Relaxed structures: GaScAl2O6

Biaxial strain was applied to GaScAl2O6 in the (11-20) plane. Positive strain is tensile. Indices refer to the conventional cell of the ordered crystal (R3). The atoms and the rest of the lattice relaxed, so that the only stress is the imposed one.

GaScAl2O6 (R3), -1.6% biaxial strain in the (11-20) plane, relaxed in PBE (VASP):
10
Lattice="-3.8389 2.62 2.5352 -0.4523 5.2521 -0.0134 -3.8457 2.6323 -2.5584" pbc="T T T"
O -3.196 4.521 -1.76
O -5.896 5.258 -0.92
O -3.591 7.05 -0.858
Sc -1.155 1.468 -0.013
Ga -2.87 3.724 -0.026
Al -5.277 6.8 -0.022
Al -6.945 8.984 -0.029
O -4.64 3.399 0.636
O -2.322 5.192 1.088
O -4.792 6.127 1.722

GaScAl2O6 (R3), -0.8% biaxial strain in the (11-20) plane, relaxed in PBE (VASP):
10
Lattice="-3.8717 2.6443 2.5252 -0.456 5.2948 -0.0071 -3.8753 2.6507 -2.5375" pbc="T T T"
O -3.219 4.556 -1.744
O -5.946 5.301 -0.905
O -3.619 7.107 -0.842
Sc -1.164 1.491 -0.007
Ga -2.897 3.749 -0.014
Al -5.32 6.86 -0.012
Al -7.005 9.053 -0.015
O -4.679 3.423 0.642
O -2.338 5.235 1.082
O -4.828 6.174 1.717

GaScAl2O6 (R3), +0.8% biaxial strain in the (11-20) plane, relaxed in PBE (VASP):
10
Lattice="-3.9379 2.6937 2.5077 -0.4634 5.3802 0.0079 -3.934 2.6866 -2.4939" pbc="T T T"
O -3.266 4.623 -1.707
O -6.045 5.389 -0.872
O -3.677 7.219 -0.808
Sc -1.182 1.537 0.007
Ga -2.951 3.8 0.015
Al -5.403 6.983 0.013
Al -7.128 9.192 0.017
O -4.756 3.471 0.657
O -2.369 5.321 1.074
O -4.9 6.268 1.712

GaScAl2O6 (R3), +1.6% biaxial strain in the (11-20) plane, relaxed in PBE (VASP):
10
Lattice="-3.9713 2.7189 2.5001 -0.467 5.4229 0.0165 -3.9631 2.7042 -2.4715" pbc="T T T"
O -3.289 4.656 -1.687
O -6.094 5.433 -0.854
O -3.705 7.275 -0.79
Sc -1.191 1.56 0.014
Ga -2.98 3.826 0.031
Al -5.444 7.045 0.028
Al -7.19 9.261 0.036
O -4.795 3.496 0.665
O -2.385 5.364 1.072
O -4.934 6.315 1.711

GaScAl2O6 (R3), +1.6% biaxial strain in the (11-20) plane, other dimensions held, relaxed in PBE (VASP):
10
Lattice="-3.9672 2.7115 2.5159 -0.467 5.4229 0 -3.9672 2.7115 -2.5159" pbc="T T T"
O -3.293 4.658 -1.729
O -6.092 5.431 -0.89
O -3.705 7.276 -0.826
Sc -1.195 1.556 0.005
Ga -2.979 3.835 0.007
Al -5.447 7.041 0
Al -7.187 9.267 -0.002
O -4.792 3.494 0.656
O -2.382 5.362 1.071
O -4.936 6.312 1.708
